Relaxed structures: InAl3P2As2

In InAl3P2As2, every P atom was replaced by N or Sb. Each began in the structure of InAl3P2As2, and the atoms and the lattice relaxed within its symmetry.

InAl3P2As2 (Cm), relaxed in SCAN+rVV10 (VASP):
{"group": "Cm", "cell": {"a": 13.255, "b": 4.004, "c": 6.935, "beta": 99.99}, "sites": [["Al", "2a", 0.2509, 0.5, 0.2462], ["Al", "2a", 0.2559, 0, 0.7579], ["Al", "2a", 0.4958, 0.5, 0.9981], ["As", "2a", 0.1841, 0, 0.062], ["As", "2a", 0.198, 0.5, 0.5671], ["In", "2a", 0.4974, 0, 0.4977], ["P", "2a", 0.431, 0.5, 0.2933], ["P", "2a", 0.437, 0, 0.8275]]}

InAl3P2As2 (Cm), relaxed in rSCAN (VASP):
{"group": "Cm", "cell": {"a": 13.291, "b": 4.012, "c": 6.955, "beta": 100.0}, "sites": [["Al", "2a", 0.251, 0.5, 0.2452], ["Al", "2a", 0.2556, 0, 0.757], ["Al", "2a", 0.4959, 0.5, 0.9988], ["As", "2a", 0.1842, 0, 0.0611], ["As", "2a", 0.1983, 0.5, 0.5661], ["In", "2a", 0.4975, 0, 0.4996], ["P", "2a", 0.431, 0.5, 0.2939], ["P", "2a", 0.4364, 0, 0.8282]]}

InAl3N2As2 (Cm), relaxed in r2SCAN (our DFT code):
{"group": "Cm", "cell": {"a": 12.215, "b": 3.607, "c": 6.377, "beta": 99.66}, "sites": [["Al", "2a", 0.2727, 0.5, 0.2439], ["Al", "2a", 0.2786, 0, 0.7754], ["Al", "2a", 0.4748, 0.5, 0.9972], ["As", "2a", 0.1766, 0, 0.0576], ["As", "2a", 0.201, 0.5, 0.564], ["In", "2a", 0.4842, 0, 0.4879], ["N", "2a", 0.4282, 0.5, 0.2773], ["N", "2a", 0.4338, 0, 0.8466]]}

InAl3N2As2 (Cm), relaxed in PBEsol (VASP):
{"group": "Cm", "cell": {"a": 12.279, "b": 3.589, "c": 6.356, "beta": 99.56}, "sites": [["Al", "2a", 0.0262, 0, 0.0042], ["Al", "2a", 0.2203, 0.5, 0.2235], ["Al", "2a", 0.2258, 0, 0.756], ["As", "2a", 0.3003, 0, 0.4368], ["As", "2a", 0.3246, 0.5, 0.9428], ["In", "2a", 0.0166, 0.5, 0.5107], ["N", "2a", 0.0653, 0.5, 0.1539], ["N", "2a", 0.071, 0, 0.722]]}

InAl3N2As2 (Cm), relaxed in SCAN+rVV10 (VASP):
{"group": "Cm", "cell": {"a": 12.199, "b": 3.589, "c": 6.364, "beta": 99.56}, "sites": [["Al", "2a", 0.273, 0.5, 0.2445], ["Al", "2a", 0.2787, 0, 0.7763], ["Al", "2a", 0.4745, 0.5, 0.9965], ["As", "2a", 0.1762, 0, 0.0579], ["As", "2a", 0.201, 0.5, 0.5642], ["In", "2a", 0.4847, 0, 0.487], ["N", "2a", 0.4282, 0.5, 0.2767], ["N", "2a", 0.4337, 0, 0.847]]}

InAl3N2As2 (Cm), relaxed in LDA (CP2K):
{"group": "Cm", "cell": {"a": 12.161, "b": 3.566, "c": 6.297, "beta": 99.63}, "sites": [["Al", "2a", 0.0256, 0, 0.0039], ["Al", "2a", 0.2207, 0.5, 0.2246], ["Al", "2a", 0.2263, 0, 0.7561], ["As", "2a", 0.2997, 0, 0.4365], ["As", "2a", 0.3238, 0.5, 0.9426], ["In", "2a", 0.0166, 0.5, 0.5097], ["N", "2a", 0.0658, 0.5, 0.1545], ["N", "2a", 0.0714, 0, 0.7221]]}

InAl3Sb2As2 (Cm), relaxed in PBEsol (VASP):
{"group": "Cm", "cell": {"a": 14.166, "b": 4.247, "c": 7.354, "beta": 99.97}, "sites": [["Al", "2a", 0.2562, 0.5, 0.2493], ["Al", "2a", 0.2598, 0, 0.7558], ["Al", "2a", 0.4907, 0.5, 0.998], ["As", "2a", 0.3031, 0, 0.4342], ["As", "2a", 0.3137, 0.5, 0.9379], ["In", "2a", 0.4917, 0, 0.4961], ["Sb", "2a", 0.0652, 0.5, 0.1749], ["Sb", "2a", 0.0697, 0, 0.7038]]}

InAl3Sb2As2 (Cm), relaxed in SCAN+rVV10 (VASP):
{"group": "Cm", "cell": {"a": 14.134, "b": 4.235, "c": 7.332, "beta": 99.97}, "sites": [["Al", "2a", 0.256, 0.5, 0.2508], ["Al", "2a", 0.2597, 0, 0.757], ["Al", "2a", 0.4908, 0.5, 0.9971], ["As", "2a", 0.3031, 0, 0.4355], ["As", "2a", 0.314, 0.5, 0.9394], ["In", "2a", 0.492, 0, 0.4943], ["Sb", "2a", 0.0651, 0.5, 0.1737], ["Sb", "2a", 0.0693, 0, 0.7022]]}

InAl3Sb2As2 (Cm), relaxed in rSCAN (VASP):
{"group": "Cm", "cell": {"a": 14.191, "b": 4.254, "c": 7.368, "beta": 99.95}, "sites": [["Al", "2a", 0.2557, 0.5, 0.249], ["Al", "2a", 0.2597, 0, 0.7556], ["Al", "2a", 0.491, 0.5, 0.998], ["As", "2a", 0.3029, 0, 0.434], ["As", "2a", 0.3142, 0.5, 0.9379], ["In", "2a", 0.4918, 0, 0.4966], ["Sb", "2a", 0.0648, 0.5, 0.1747], ["Sb", "2a", 0.0697, 0, 0.7042]]}

InAl3Sb2As2 (Cm), relaxed in LDA (CP2K):
{"group": "Cm", "cell": {"a": 14.024, "b": 4.21, "c": 7.292, "beta": 99.98}, "sites": [["Al", "2a", 0.2558, 0.5, 0.2491], ["Al", "2a", 0.2596, 0, 0.7559], ["Al", "2a", 0.4915, 0.5, 0.9982], ["As", "2a", 0.3027, 0, 0.4341], ["As", "2a", 0.314, 0.5, 0.9381], ["In", "2a", 0.4919, 0, 0.4961], ["Sb", "2a", 0.065, 0.5, 0.1744], ["Sb", "2a", 0.0696, 0, 0.7042]]}
